Relaxed structures: LaVO4

Films of LaVO4 with (001) faces were cut to different thicknesses. Each has the bulk's composition, and bare surfaces. Indices refer to the conventional cell of the ordered crystal (I41/a). The in-plane lattice was held at the bulk's, and all atoms relaxed.

LaVO4 (I41/a), relaxed in HSE06:
{"group": "I4_1/a", "origin": 2, "cell": {"a": 5.185, "c": 11.945}, "sites": [["La", "4b", 0, 0.25, 0.625], ["O", "16f", 0.1256, 0.4974, 0.2017], ["V", "4a", 0, 0.25, 0.125]]}

LaVO4 (I41/a), relaxed in r2SCAN+D3(BJ)-ATM:
{"group": "I4_1/a", "origin": 2, "cell": {"a": 5.188, "c": 11.918}, "sites": [["La", "4a", 0, 0.25, 0.125], ["O", "16f", 0.1274, 0.4977, 0.7027], ["V", "4b", 0, 0.25, 0.625]]}

The (001) surface of LaVO4 (I41/a), 5.9 Å film, relaxed in HSE06:
12
Lattice="5.1851 0 0 0 5.1851 0 0 0 17.8152" pbc="T T F"
O 0.779 1.144 6.558
O 4.407 4.041 6.558
V 0 0 7.482
La 2.593 2.593 7.497
O 3.882 0.809 8.352
O 1.303 4.376 8.352
O 1.303 1.784 9.463
O 3.882 3.401 9.463
La 2.593 0 10.318
V 0 2.593 10.334
O 4.407 1.448 11.258
O 0.779 3.737 11.258

The (001) surface of LaVO4 (I41/a), 5.9 Å film, relaxed in PBEsol:
12
Lattice="5.1666 0 0 0 5.1666 0 0 0 17.8152" pbc="T T F"
O 0.788 1.147 6.574
O 4.379 4.02 6.574
V 0 0 7.517
La 2.583 2.583 7.495
O 3.858 0.827 8.382
O 1.308 4.339 8.382
O 1.308 1.756 9.434
O 3.858 3.41 9.434
La 2.583 0 10.32
V 0 2.583 10.299
O 4.379 1.437 11.241
O 0.788 3.73 11.241

The (001) surface of LaVO4 (I41/a), 5.9 Å film, relaxed in r2SCAN:
12
Lattice="5.199 0 0 0 5.199 0 0 0 17.8152" pbc="T T F"
O 0.781 1.153 6.56
O 4.418 4.046 6.56
V 0 0 7.498
La 2.6 2.6 7.482
O 3.89 0.818 8.368
O 1.309 4.381 8.368
O 1.309 1.781 9.448
O 3.89 3.418 9.448
La 2.6 0 10.334
V 0 2.6 10.318
O 4.418 1.446 11.256
O 0.781 3.753 11.256

The (001) surface of LaVO4 (I41/a), 5.9 Å film, relaxed in r2SCAN+D3(BJ)-ATM:
12
Lattice="5.1882 0 0 0 5.1882 0 0 0 17.8152" pbc="T T F"
O 0.779 1.153 6.56
O 4.409 4.036 6.56
V 0 0 7.501
La 2.594 2.594 7.478
O 3.881 0.817 8.37
O 1.307 4.371 8.37
O 1.307 1.777 9.445
O 3.881 3.411 9.445
La 2.594 0 10.337
V 0 2.594 10.315
O 4.409 1.441 11.255
O 0.779 3.747 11.255

The (001) surface of LaVO4 (I41/a), 8.9 Å film, relaxed in HSE06:
18
Lattice="5.1851 0 0 0 5.1851 0 0 0 20.7786" pbc="T T F"
O 0.78 1.168 6.539
O 4.405 4.017 6.539
V 0 0 7.446
La 2.593 2.593 7.475
O 3.885 0.773 8.33
O 1.3 4.412 8.33
O 1.269 1.9 9.48
O 3.916 3.285 9.48
La 2.593 0 10.389
V 0 2.593 10.389
O 4.492 1.323 11.299
O 0.693 3.862 11.299
O 1.82 1.293 12.448
O 3.366 3.892 12.448
La 0 0 13.303
V 2.593 2.593 13.332
O 3.761 1.812 14.24
O 1.424 3.373 14.24

The (001) surface of LaVO4 (I41/a), 8.9 Å film, relaxed in PBEsol:
18
Lattice="5.1666 0 0 0 5.1666 0 0 0 20.7786" pbc="T T F"
O 0.787 1.174 6.565
O 4.38 3.993 6.565
V 0 0 7.487
La 2.583 2.583 7.491
O 3.858 0.785 8.368
O 1.308 4.381 8.368
O 1.27 1.875 9.467
O 3.896 3.291 9.467
La 2.583 0 10.389
V 0 2.583 10.389
O 4.459 1.313 11.311
O 0.708 3.853 11.311
O 1.798 1.275 12.411
O 3.369 3.892 12.411
La 0 0 13.288
V 2.583 2.583 13.291
O 3.757 1.797 14.214
O 1.409 3.37 14.214

The (001) surface of LaVO4 (I41/a), 8.9 Å film, relaxed in r2SCAN:
18
Lattice="5.199 0 0 0 5.199 0 0 0 20.7786" pbc="T T F"
O 0.781 1.179 6.538
O 4.418 4.02 6.538
V 0 0 7.458
La 2.6 2.6 7.464
O 3.891 0.779 8.343
O 1.308 4.42 8.343
O 1.273 1.898 9.468
O 3.926 3.301 9.468
La 2.6 0 10.389
V 0 2.6 10.389
O 4.498 1.326 11.311
O 0.701 3.873 11.311
O 1.821 1.291 12.436
O 3.378 3.908 12.436
La 0 0 13.315
V 2.6 2.6 13.321
O 3.778 1.819 14.24
O 1.421 3.38 14.24

The (001) surface of LaVO4 (I41/a), 8.9 Å film, relaxed in r2SCAN+D3(BJ)-ATM:
18
Lattice="5.1882 0 0 0 5.1882 0 0 0 20.7786" pbc="T T F"
O 0.778 1.178 6.542
O 4.41 4.01 6.542
V 0 0 7.464
La 2.594 2.594 7.465
O 3.882 0.778 8.348
O 1.306 4.41 8.348
O 1.271 1.893 9.467
O 3.917 3.295 9.467
La 2.594 0 10.389
V 0 2.594 10.389
O 4.487 1.323 11.311
O 0.701 3.865 11.311
O 1.816 1.288 12.43
O 3.372 3.9 12.43
La 0 0 13.313
V 2.594 2.594 13.315
O 3.772 1.816 14.237
O 1.416 3.373 14.237

The (001) surface of LaVO4 (I41/a), 11.9 Å film, relaxed in HSE06:
24
Lattice="5.1851 0 0 0 5.1851 0 0 0 23.7419" pbc="T T F"
O 0.777 1.166 6.528
O 4.408 4.019 6.528
V 0 0 7.438
La 2.593 2.593 7.466
O 3.886 0.773 8.325
O 1.299 4.412 8.325
O 1.29 1.898 9.462
O 3.895 3.287 9.462
La 2.593 0 10.361
V 0 2.593 10.359
O 4.534 1.328 11.284
O 0.651 3.857 11.284
O 1.941 1.328 12.458
O 3.244 3.857 12.458
La 0 0 13.381
V 2.593 2.593 13.383
O 3.883 1.898 14.28
O 1.302 3.287 14.28
O 1.294 0.773 15.417
O 3.891 4.412 15.417
V 2.593 0 16.304
La 0 2.593 16.276
O 3.37 1.166 17.214
O 1.815 4.019 17.214

The (001) surface of LaVO4 (I41/a), 11.9 Å film, relaxed in PBEsol:
24
Lattice="5.1666 0 0 0 5.1666 0 0 0 23.7419" pbc="T T F"
O 0.785 1.171 6.566
O 4.382 3.995 6.566
V 0 0 7.491
La 2.583 2.583 7.492
O 3.861 0.786 8.376
O 1.306 4.38 8.376
O 1.293 1.873 9.461
O 3.873 3.294 9.461
La 2.583 0 10.378
V 0 2.583 10.365
O 4.503 1.316 11.304
O 0.664 3.85 11.304
O 1.92 1.316 12.438
O 3.247 3.85 12.438
La 0 0 13.364
V 2.583 2.583 13.377
O 3.877 1.873 14.281
O 1.29 3.294 14.281
O 1.277 0.786 15.366
O 3.889 4.38 15.366
V 2.583 0 16.251
La 0 2.583 16.25
O 3.368 1.171 17.176
O 1.799 3.995 17.176

The (001) surface of LaVO4 (I41/a), 11.9 Å film, relaxed in r2SCAN:
24
Lattice="5.199 0 0 0 5.199 0 0 0 23.7419" pbc="T T F"
O 0.779 1.177 6.527
O 4.42 4.022 6.527
V 0 0 7.449
La 2.6 2.6 7.453
O 3.893 0.779 8.337
O 1.306 4.42 8.337
O 1.295 1.897 9.45
O 3.904 3.302 9.45
La 2.6 0 10.366
V 0 2.6 10.355
O 4.54 1.329 11.292
O 0.659 3.87 11.292
O 1.94 1.329 12.45
O 3.259 3.87 12.45
La 0 0 13.376
V 2.6 2.6 13.386
O 3.894 1.897 14.292
O 1.305 3.302 14.292
O 1.293 0.779 15.405
O 3.906 4.42 15.405
V 2.6 0 16.293
La 0 2.6 16.289
O 3.378 1.177 17.215
O 1.821 4.022 17.215

The (001) surface of LaVO4 (I41/a), 11.9 Å film, relaxed in r2SCAN+D3(BJ)-ATM:
24
Lattice="5.1882 0 0 0 5.1882 0 0 0 23.7419" pbc="T T F"
O 0.776 1.176 6.535
O 4.412 4.012 6.535
V 0 0 7.459
La 2.594 2.594 7.458
O 3.884 0.779 8.347
O 1.304 4.41 8.347
O 1.292 1.891 9.452
O 3.896 3.297 9.452
La 2.594 0 10.371
V 0 2.594 10.359
O 4.528 1.326 11.296
O 0.66 3.863 11.296
O 1.934 1.326 12.446
O 3.254 3.863 12.446
La 0 0 13.371
V 2.594 2.594 13.383
O 3.886 1.891 14.289
O 1.302 3.297 14.289
O 1.29 0.779 15.395
O 3.898 4.41 15.395
V 2.594 0 16.283
La 0 2.594 16.284
O 3.37 1.176 17.207
O 1.818 4.012 17.207

The (001) surface of LaVO4 (I41/a), 14.8 Å film, relaxed in HSE06:
30
Lattice="5.1851 0 0 0 5.1851 0 0 0 26.7052" pbc="T T F"
O 0.779 1.166 6.516
O 4.407 4.019 6.516
V 0 0 7.426
La 2.593 2.593 7.454
O 3.887 0.773 8.313
O 1.298 4.412 8.313
O 1.288 1.901 9.453
O 3.897 3.284 9.453
La 2.593 0 10.354
V 0 2.593 10.351
O 4.533 1.328 11.278
O 0.652 3.857 11.278
O 1.94 1.307 12.44
O 3.245 3.878 12.44
La 0 0 13.353
V 2.593 2.593 13.353
O 3.878 1.94 14.265
O 1.307 3.245 14.265
O 1.328 0.652 15.427
O 3.857 4.533 15.427
V 2.593 0 16.354
La 0 2.593 16.352
O 3.284 1.288 17.252
O 1.901 3.897 17.252
O 0.773 1.298 18.392
O 4.412 3.887 18.392
V 0 0 19.28
La 2.593 2.593 19.251
O 4.019 0.779 20.189
O 1.166 4.407 20.189

The (001) surface of LaVO4 (I41/a), 14.8 Å film, relaxed in PBEsol:
30
Lattice="5.1666 0 0 0 5.1666 0 0 0 26.7052" pbc="T T F"
O 0.786 1.172 6.566
O 4.381 3.995 6.566
V 0 0 7.49
La 2.583 2.583 7.492
O 3.862 0.786 8.375
O 1.305 4.38 8.375
O 1.291 1.876 9.463
O 3.876 3.291 9.463
La 2.583 0 10.38
V 0 2.583 10.37
O 4.501 1.317 11.311
O 0.665 3.85 11.311
O 1.917 1.294 12.431
O 3.249 3.873 12.431
La 0 0 13.353
V 2.583 2.583 13.353
O 3.873 1.917 14.274
O 1.294 3.249 14.274
O 1.317 0.665 15.394
O 3.85 4.501 15.394
V 2.583 0 16.335
La 0 2.583 16.325
O 3.291 1.291 17.242
O 1.876 3.876 17.242
O 0.786 1.305 18.331
O 4.38 3.862 18.331
V 0 0 19.215
La 2.583 2.583 19.213
O 3.995 0.786 20.139
O 1.172 4.381 20.139

The (001) surface of LaVO4 (I41/a), 14.8 Å film, relaxed in r2SCAN:
30
Lattice="5.199 0 0 0 5.199 0 0 0 26.7052" pbc="T T F"
O 0.78 1.177 6.515
O 4.419 4.022 6.515
V 0 0 7.436
La 2.6 2.6 7.441
O 3.894 0.779 8.325
O 1.305 4.42 8.325
O 1.292 1.899 9.44
O 3.907 3.3 9.44
V 0 2.6 10.348
La 2.6 0 10.356
O 4.538 1.33 11.286
O 0.661 3.869 11.286
O 1.939 1.309 12.431
O 3.26 3.89 12.431
La 0 0 13.353
V 2.6 2.6 13.353
O 3.89 1.939 14.274
O 1.309 3.26 14.274
O 1.33 0.661 15.419
O 3.869 4.538 15.419
La 0 2.6 16.349
V 2.6 0 16.358
O 3.3 1.292 17.266
O 1.899 3.907 17.266
O 0.779 1.305 18.38
O 4.42 3.894 18.38
V 0 0 19.269
La 2.6 2.6 19.264
O 4.022 0.78 20.19
O 1.177 4.419 20.19

The (001) surface of LaVO4 (I41/a), 14.8 Å film, relaxed in r2SCAN+D3(BJ)-ATM:
30
Lattice="5.1882 0 0 0 5.1882 0 0 0 26.7052" pbc="T T F"
O 0.777 1.176 6.526
O 4.411 4.012 6.526
V 0 0 7.45
La 2.594 2.594 7.45
O 3.885 0.778 8.338
O 1.303 4.41 8.338
O 1.29 1.894 9.446
O 3.898 3.294 9.446
La 2.594 0 10.364
V 0 2.594 10.355
O 4.527 1.326 11.294
O 0.661 3.862 11.294
O 1.932 1.305 12.431
O 3.256 3.883 12.431
La 0 0 13.353
V 2.594 2.594 13.353
O 3.883 1.932 14.274
O 1.305 3.256 14.274
O 1.326 0.661 15.411
O 3.862 4.527 15.411
La 0 2.594 16.341
V 2.594 0 16.35
O 3.294 1.29 17.259
O 1.894 3.898 17.259
O 0.778 1.303 18.367
O 4.41 3.885 18.367
V 0 0 19.256
La 2.594 2.594 19.255
O 4.012 0.777 20.179
O 1.176 4.411 20.179
